Relaxed structures: W2Mo2Ge3Si5

In W2Mo2Ge3Si5, every Mo atom was replaced by Ti, V or Nb. Each began in the structure of W2Mo2Ge3Si5, and the atoms and the lattice relaxed within its symmetry.

W2Mo2Ge3Si5 (P4mm), relaxed in PBEsol (our DFT code):
{"group": "P4mm", "cell": {"a": 4.577, "c": 7.956}, "sites": [["Ge", "1b", 0.5, 0.5, 0.8343], ["Ge", "2c", 0, 0.5, 0.3345], ["Mo", "2c", 0, 0.5, 0.0003], ["Si", "1a", 0, 0, 0.1576], ["Si", "1a", 0, 0, 0.8356], ["Si", "1b", 0.5, 0.5, 0.1612], ["Si", "2c", 0, 0.5, 0.666], ["W", "1a", 0, 0, 0.5076], ["W", "1b", 0.5, 0.5, 0.5021]]}

W2Mo2Ge3Si5 (P4mm), relaxed in LDA (GPAW):
{"group": "P4mm", "cell": {"a": 4.553, "c": 7.913}, "sites": [["Ge", "1b", 0.5, 0.5, 0.8346], ["Ge", "2c", 0, 0.5, 0.3346], ["Mo", "2c", 0, 0.5, 0.0003], ["Si", "1a", 0, 0, 0.1576], ["Si", "1a", 0, 0, 0.8356], ["Si", "1b", 0.5, 0.5, 0.1613], ["Si", "2c", 0, 0.5, 0.6659], ["W", "1a", 0, 0, 0.5074], ["W", "1b", 0.5, 0.5, 0.5021]]}

W2Mo2Ge3Si5 (P4mm), relaxed in vdW-DF3-opt1 (Quantum ESPRESSO):
{"group": "P4mm", "cell": {"a": 4.598, "c": 7.985}, "sites": [["Ge", "1b", 0.5, 0.5, 0.8346], ["Ge", "2c", 0, 0.5, 0.3349], ["Mo", "2c", 0, 0.5, 0.0002], ["Si", "1a", 0, 0, 0.1573], ["Si", "1a", 0, 0, 0.836], ["Si", "1b", 0.5, 0.5, 0.1608], ["Si", "2c", 0, 0.5, 0.6657], ["W", "1a", 0, 0, 0.5078], ["W", "1b", 0.5, 0.5, 0.502]]}

W2Mo2Ge3Si5 (P4mm), relaxed in r2SCAN+rVV10 (our DFT code):
{"group": "P4mm", "cell": {"a": 4.587, "c": 7.939}, "sites": [["Ge", "1b", 0.5, 0.5, 0.8343], ["Ge", "2c", 0, 0.5, 0.335], ["Mo", "2c", 0, 0.5, 0.0003], ["Si", "1a", 0, 0, 0.1575], ["Si", "1a", 0, 0, 0.8356], ["Si", "1b", 0.5, 0.5, 0.1612], ["Si", "2c", 0, 0.5, 0.6656], ["W", "1a", 0, 0, 0.5072], ["W", "1b", 0.5, 0.5, 0.5023]]}

W2Mo2Ge3Si5 (P4mm), relaxed in HSE06 (our DFT code):
{"group": "P4mm", "cell": {"a": 4.582, "c": 7.938}, "sites": [["Ge", "1b", 0.5, 0.5, 0.8348], ["Ge", "2c", 0, 0.5, 0.3351], ["Mo", "2c", 0, 0.5, 0.0004], ["Si", "1a", 0, 0, 0.157], ["Si", "1a", 0, 0, 0.8363], ["Si", "1b", 0.5, 0.5, 0.1604], ["Si", "2c", 0, 0.5, 0.6652], ["W", "1a", 0, 0, 0.5075], ["W", "1b", 0.5, 0.5, 0.5024]]}

W2Mo2Ge3Si5 (P4mm), relaxed in HSEsol (our DFT code):
{"group": "P4mm", "cell": {"a": 4.555, "c": 7.896}, "sites": [["Ge", "1b", 0.5, 0.5, 0.8349], ["Ge", "2c", 0, 0.5, 0.3351], ["Mo", "2c", 0, 0.5, 0.0004], ["Si", "1a", 0, 0, 0.1574], ["Si", "1a", 0, 0, 0.8362], ["Si", "1b", 0.5, 0.5, 0.1607], ["Si", "2c", 0, 0.5, 0.6653], ["W", "1a", 0, 0, 0.507], ["W", "1b", 0.5, 0.5, 0.5022]]}

W2Mo2Ge3Si5 (P4mm), relaxed in optB88-vdW (CP2K):
{"group": "P4mm", "cell": {"a": 4.657, "c": 8.083}, "sites": [["Ge", "1b", 0.5, 0.5, 0.8334], ["Ge", "2c", 0, 0.5, 0.3364], ["Mo", "2c", 0, 0.5, 0.0005], ["Si", "1a", 0, 0, 0.1552], ["Si", "1a", 0, 0, 0.8354], ["Si", "1b", 0.5, 0.5, 0.1596], ["Si", "2c", 0, 0.5, 0.6645], ["W", "1a", 0, 0, 0.5104], ["W", "1b", 0.5, 0.5, 0.5031]]}

W2Ti2Ge3Si5 (P4mm), relaxed in PBEsol (our DFT code):
{"group": "P4mm", "cell": {"a": 4.568, "c": 8.153}, "sites": [["Ge", "1b", 0.5, 0.5, 0.832], ["Ge", "2c", 0, 0.5, 0.3339], ["Si", "1a", 0, 0, 0.1617], ["Si", "1a", 0, 0, 0.8302], ["Si", "1b", 0.5, 0.5, 0.1673], ["Si", "2c", 0, 0.5, 0.6653], ["Ti", "2c", 0, 0.5, 0.0004], ["W", "1a", 0, 0, 0.5062], ["W", "1b", 0.5, 0.5, 0.5033]]}

W2Ti2Ge3Si5 (P4mm), relaxed in LDA (GPAW):
{"group": "P4mm", "cell": {"a": 4.542, "c": 8.101}, "sites": [["Ge", "1b", 0.5, 0.5, 0.8327], ["Ge", "2c", 0, 0.5, 0.3341], ["Si", "1a", 0, 0, 0.161], ["Si", "1a", 0, 0, 0.8307], ["Si", "1b", 0.5, 0.5, 0.1667], ["Si", "2c", 0, 0.5, 0.6653], ["Ti", "2c", 0, 0.5, 0.0004], ["W", "1a", 0, 0, 0.5061], ["W", "1b", 0.5, 0.5, 0.5032]]}

W2Ti2Ge3Si5 (P4mm), relaxed in vdW-DF3-opt1 (Quantum ESPRESSO):
{"group": "P4mm", "cell": {"a": 4.59, "c": 8.181}, "sites": [["Ge", "1b", 0.5, 0.5, 0.8326], ["Ge", "2c", 0, 0.5, 0.3343], ["Si", "1a", 0, 0, 0.1607], ["Si", "1a", 0, 0, 0.8309], ["Si", "1b", 0.5, 0.5, 0.1667], ["Si", "2c", 0, 0.5, 0.6651], ["Ti", "2c", 0, 0.5, 0.0004], ["W", "1a", 0, 0, 0.5063], ["W", "1b", 0.5, 0.5, 0.5033]]}

W2Ti2Ge3Si5 (P4mm), relaxed in r2SCAN+rVV10 (our DFT code):
{"group": "P4mm", "cell": {"a": 4.578, "c": 8.151}, "sites": [["Ge", "1b", 0.5, 0.5, 0.8306], ["Ge", "2c", 0, 0.5, 0.3345], ["Si", "1a", 0, 0, 0.1632], ["Si", "1a", 0, 0, 0.8288], ["Si", "1b", 0.5, 0.5, 0.1691], ["Si", "2c", 0, 0.5, 0.6647], ["Ti", "2c", 0, 0.5, 0.0004], ["W", "1a", 0, 0, 0.506], ["W", "1b", 0.5, 0.5, 0.5032]]}

W2Ti2Ge3Si5 (P4mm), relaxed in HSE06 (our DFT code):
{"group": "P4mm", "cell": {"a": 4.575, "c": 8.159}, "sites": [["Ge", "1b", 0.5, 0.5, 0.8302], ["Ge", "2c", 0, 0.5, 0.3349], ["Si", "1a", 0, 0, 0.1636], ["Si", "1a", 0, 0, 0.8286], ["Si", "1b", 0.5, 0.5, 0.169], ["Si", "2c", 0, 0.5, 0.6642], ["Ti", "2c", 0, 0.5, 0.0005], ["W", "1a", 0, 0, 0.5061], ["W", "1b", 0.5, 0.5, 0.5032]]}

W2Ti2Ge3Si5 (P4mm), relaxed in HSEsol (our DFT code):
{"group": "P4mm", "cell": {"a": 4.546, "c": 8.109}, "sites": [["Ge", "1b", 0.5, 0.5, 0.8307], ["Ge", "2c", 0, 0.5, 0.3347], ["Si", "1a", 0, 0, 0.1635], ["Si", "1a", 0, 0, 0.8291], ["Si", "1b", 0.5, 0.5, 0.1687], ["Si", "2c", 0, 0.5, 0.6646], ["Ti", "2c", 0, 0.5, 0.0004], ["W", "1a", 0, 0, 0.5057], ["W", "1b", 0.5, 0.5, 0.503]]}

W2V2Ge3Si5 (P4mm), relaxed in PBEsol (our DFT code):
{"group": "P4mm", "cell": {"a": 4.528, "c": 7.925}, "sites": [["Ge", "1b", 0.5, 0.5, 0.8402], ["Ge", "2c", 0, 0.5, 0.3288], ["Si", "1a", 0, 0, 0.1519], ["Si", "1a", 0, 0, 0.8395], ["Si", "1b", 0.5, 0.5, 0.1574], ["Si", "2c", 0, 0.5, 0.6711], ["V", "2c", 0, 0.5, 0.0003], ["W", "1a", 0, 0, 0.5071], ["W", "1b", 0.5, 0.5, 0.5034]]}

W2V2Ge3Si5 (P4mm), relaxed in LDA (GPAW):
{"group": "P4mm", "cell": {"a": 4.503, "c": 7.883}, "sites": [["Ge", "1b", 0.5, 0.5, 0.8406], ["Ge", "2c", 0, 0.5, 0.329], ["Si", "1a", 0, 0, 0.1517], ["Si", "1a", 0, 0, 0.8396], ["Si", "1b", 0.5, 0.5, 0.1573], ["Si", "2c", 0, 0.5, 0.671], ["V", "2c", 0, 0.5, 0.0003], ["W", "1a", 0, 0, 0.5069], ["W", "1b", 0.5, 0.5, 0.5034]]}

W2V2Ge3Si5 (P4mm), relaxed in vdW-DF3-opt1 (Quantum ESPRESSO):
{"group": "P4mm", "cell": {"a": 4.549, "c": 7.954}, "sites": [["Ge", "1b", 0.5, 0.5, 0.8409], ["Ge", "2c", 0, 0.5, 0.3293], ["Si", "1a", 0, 0, 0.1512], ["Si", "1a", 0, 0, 0.8398], ["Si", "1b", 0.5, 0.5, 0.1571], ["Si", "2c", 0, 0.5, 0.6708], ["V", "2c", 0, 0.5, 0.0002], ["W", "1a", 0, 0, 0.5071], ["W", "1b", 0.5, 0.5, 0.5034]]}

W2V2Ge3Si5 (P4mm), relaxed in r2SCAN+rVV10 (our DFT code):
{"group": "P4mm", "cell": {"a": 4.535, "c": 7.909}, "sites": [["Ge", "1b", 0.5, 0.5, 0.84], ["Ge", "2c", 0, 0.5, 0.3291], ["Si", "1a", 0, 0, 0.1519], ["Si", "1a", 0, 0, 0.8394], ["Si", "1b", 0.5, 0.5, 0.1576], ["Si", "2c", 0, 0.5, 0.671], ["V", "2c", 0, 0.5, 0.0003], ["W", "1a", 0, 0, 0.507], ["W", "1b", 0.5, 0.5, 0.5034]]}

W2V2Ge3Si5 (P4mm), relaxed in HSE06 (our DFT code):
{"group": "P4mm", "cell": {"a": 4.529, "c": 7.912}, "sites": [["Ge", "1b", 0.5, 0.5, 0.8401], ["Ge", "2c", 0, 0.5, 0.3292], ["Si", "1a", 0, 0, 0.1513], ["Si", "1a", 0, 0, 0.8401], ["Si", "1b", 0.5, 0.5, 0.1568], ["Si", "2c", 0, 0.5, 0.6708], ["V", "2c", 0, 0.5, 0.0004], ["W", "1a", 0, 0, 0.5074], ["W", "1b", 0.5, 0.5, 0.5036]]}

W2V2Ge3Si5 (P4mm), relaxed in HSEsol (our DFT code):
{"group": "P4mm", "cell": {"a": 4.501, "c": 7.867}, "sites": [["Ge", "1b", 0.5, 0.5, 0.8404], ["Ge", "2c", 0, 0.5, 0.329], ["Si", "1a", 0, 0, 0.1514], ["Si", "1a", 0, 0, 0.8403], ["Si", "1b", 0.5, 0.5, 0.1568], ["Si", "2c", 0, 0.5, 0.6711], ["V", "2c", 0, 0.5, 0.0003], ["W", "1a", 0, 0, 0.5069], ["W", "1b", 0.5, 0.5, 0.5032]]}

W2Nb2Ge3Si5 (P4mm), relaxed in PBEsol (our DFT code):
{"group": "P4mm", "cell": {"a": 4.619, "c": 8.127}, "sites": [["Ge", "1b", 0.5, 0.5, 0.8299], ["Ge", "2c", 0, 0.5, 0.336], ["Nb", "2c", 0, 0.5, 0.0005], ["Si", "1a", 0, 0, 0.1632], ["Si", "1a", 0, 0, 0.8302], ["Si", "1b", 0.5, 0.5, 0.1668], ["Si", "2c", 0, 0.5, 0.6639], ["W", "1a", 0, 0, 0.5063], ["W", "1b", 0.5, 0.5, 0.5029]]}

W2Nb2Ge3Si5 (P4mm), relaxed in LDA (GPAW):
{"group": "P4mm", "cell": {"a": 4.593, "c": 8.08}, "sites": [["Ge", "1b", 0.5, 0.5, 0.8306], ["Ge", "2c", 0, 0.5, 0.3362], ["Nb", "2c", 0, 0.5, 0.0004], ["Si", "1a", 0, 0, 0.1628], ["Si", "1a", 0, 0, 0.8306], ["Si", "1b", 0.5, 0.5, 0.1665], ["Si", "2c", 0, 0.5, 0.6638], ["W", "1a", 0, 0, 0.5061], ["W", "1b", 0.5, 0.5, 0.5028]]}

W2Nb2Ge3Si5 (P4mm), relaxed in vdW-DF3-opt1 (Quantum ESPRESSO):
{"group": "P4mm", "cell": {"a": 4.641, "c": 8.156}, "sites": [["Ge", "1b", 0.5, 0.5, 0.8304], ["Ge", "2c", 0, 0.5, 0.3367], ["Nb", "2c", 0, 0.5, 0.0003], ["Si", "1a", 0, 0, 0.1625], ["Si", "1a", 0, 0, 0.8306], ["Si", "1b", 0.5, 0.5, 0.1664], ["Si", "2c", 0, 0.5, 0.6635], ["W", "1a", 0, 0, 0.5063], ["W", "1b", 0.5, 0.5, 0.5028]]}

W2Nb2Ge3Si5 (P4mm), relaxed in r2SCAN+rVV10 (our DFT code):
{"group": "P4mm", "cell": {"a": 4.631, "c": 8.118}, "sites": [["Ge", "1b", 0.5, 0.5, 0.8294], ["Ge", "2c", 0, 0.5, 0.3366], ["Nb", "2c", 0, 0.5, 0.0005], ["Si", "1a", 0, 0, 0.1634], ["Si", "1a", 0, 0, 0.8299], ["Si", "1b", 0.5, 0.5, 0.1673], ["Si", "2c", 0, 0.5, 0.6634], ["W", "1a", 0, 0, 0.5062], ["W", "1b", 0.5, 0.5, 0.5028]]}

W2Nb2Ge3Si5 (P4mm), relaxed in HSE06 (our DFT code):
{"group": "P4mm", "cell": {"a": 4.627, "c": 8.118}, "sites": [["Ge", "1b", 0.5, 0.5, 0.8298], ["Ge", "2c", 0, 0.5, 0.3367], ["Nb", "2c", 0, 0.5, 0.0007], ["Si", "1a", 0, 0, 0.1627], ["Si", "1a", 0, 0, 0.8305], ["Si", "1b", 0.5, 0.5, 0.1663], ["Si", "2c", 0, 0.5, 0.6632], ["W", "1a", 0, 0, 0.5065], ["W", "1b", 0.5, 0.5, 0.503]]}

W2Nb2Ge3Si5 (P4mm), relaxed in HSEsol (our DFT code):
{"group": "P4mm", "cell": {"a": 4.6, "c": 8.076}, "sites": [["Ge", "1b", 0.5, 0.5, 0.8298], ["Ge", "2c", 0, 0.5, 0.3366], ["Nb", "2c", 0, 0.5, 0.0006], ["Si", "1a", 0, 0, 0.1632], ["Si", "1a", 0, 0, 0.8304], ["Si", "1b", 0.5, 0.5, 0.1667], ["Si", "2c", 0, 0.5, 0.6633], ["W", "1a", 0, 0, 0.5061], ["W", "1b", 0.5, 0.5, 0.5028]]}

W2Nb2Ge3Si5 (P4mm), relaxed in optB88-vdW (CP2K):
{"group": "P4mm", "cell": {"a": 4.702, "c": 8.249}, "sites": [["Ge", "1b", 0.5, 0.5, 0.8304], ["Ge", "2c", 0, 0.5, 0.3376], ["Nb", "2c", 0, 0.5, 0.0008], ["Si", "1a", 0, 0, 0.1597], ["Si", "1a", 0, 0, 0.8311], ["Si", "1b", 0.5, 0.5, 0.1642], ["Si", "2c", 0, 0.5, 0.6622], ["W", "1a", 0, 0, 0.5089], ["W", "1b", 0.5, 0.5, 0.5043]]}
